Crystal record: La16Fe4Al9 (Amm2)

The starting structure is that of La16Al13 (Amm2), with the Al on one of its sites replaced by Fe.

Method
VASP relaxed the atoms and the lattice in PBE, with PBE PAW potentials (Al, Fe_pv, La), a 520 eV cutoff, Gaussian smearing of 0.1 eV and 3×4×4 k-points along the computed cell's own vectors. The spins are collinear and spin–orbit coupling is left out, so no moment has an orbital part. An atom's moment is the part within a sphere round it, so the atoms' moments needn't add up to the cell's. In a test, such moments on V to Ni lay typically 0.2 to 0.4 μB from measured ordered moments. In a test, a search of spin orders like the one below ended with antiparallel spins for three in four known antiferromagnets, and with parallel ones for seven in eight ferromagnets.

Computing times, on virtual CPUs of a shared Intel Xeon server
Method | k-points | Work | Runs | Total CPU time
PBE (VASP) | 3×4×4 | 1 cell of 29 atoms, relaxed | 9 | 30 h
A total includes any relaxation, mostly from another method's geometry, and further runs for band edges, spin states, other properties or references, whose cells and meshes can differ.

A machine-learned potential finds that the relaxed structure, once disturbed, distorts and gains about 28 meV per atom or more. The PBE formation energy is against the pure elements, each relaxed by the same method, and has no fitted corrections. In a test on known compounds, such values lay typically 0.05 eV per atom from measured enthalpies, and over 0.18 in one case of ten. It doesn't show whether the crystal is stable against other compounds.

Results
Property | Method and value
Net spin moment of the 29-atom cell | PBE gives 0.01 μB
Formation energy | PBE gives −0.162 eV/atom
Volume | PBE gives 26.55 Å³ per atom

In PBE the state given has antiparallel spins that cancel, and no gap or one of under 0.1 eV. Its spins started with sizes of 3 μB on Fe. The crystal was first relaxed from a start with parallel spins, and two other patterns of signs were then tried at that geometry. The lower lay 20 meV per atom of Fe below the first state, so it was relaxed in its turn and is the one given. The first had parallel spins, with a net moment of 7.60 μB for this cell. An order that wasn't tried may lie lower. The relaxation kept the symmetry of the atoms and their starting spins. Any distortions of under 0.02 Å were then averaged out.

Structure
The crystal is orthorhombic (Amm2). Its 29-atom cell in fractional coordinates:
a, b, c = 10.868, 9.044, 9.044 Å; α, β, γ = 119.97°, 90°, 90°
Al 0.7607 0.0095 0.0095
Al 0.7098 0.7174 0.7174
Al 0.5 0.0004 0.4162
Al 0.2902 0.7174 0.7174
Al 0.5 0.4162 0.0004
Al 0.5 0.5766 0.5766
Al 0.2393 0.0095 0.0095
Al 0 0.6643 0.3366
Al 0 0.3366 0.6643
Fe 0.2926 0.0009 0.287
Fe 0.2926 0.287 0.0009
Fe 0.7074 0.287 0.0009
Fe 0.7074 0.0009 0.287
La 0 0.7351 0.7351
La 0.1733 0.0057 0.6138
La 0 0.993 0.2599
La 0.8212 0.3744 0.3744
La 0.6698 0.3306 0.6663
La 0.3302 0.3306 0.6663
La 0.6698 0.6663 0.3306
La 0.1788 0.3744 0.3744
La 0.1733 0.6138 0.0057
La 0.5 0.009 0.7747
La 0.3302 0.6663 0.3306
La 0 0.2599 0.993
La 0.5 0.7747 0.009
La 0.5 0.2231 0.2231
La 0.8267 0.0057 0.6138
La 0.8267 0.6138 0.0057

Spin moments in μB, in the same order of atoms:
PBE: 0.00 0.00 0.00 0.00 0.00 0.00 0.00 0.00 0.00 −2.30 2.30 −2.30 2.30 0.00 0.02 0.00 0.00 0.00 0.00 0.00 0.00 −0.02 0.00 0.00 0.00 0.00 0.00 −0.02 0.02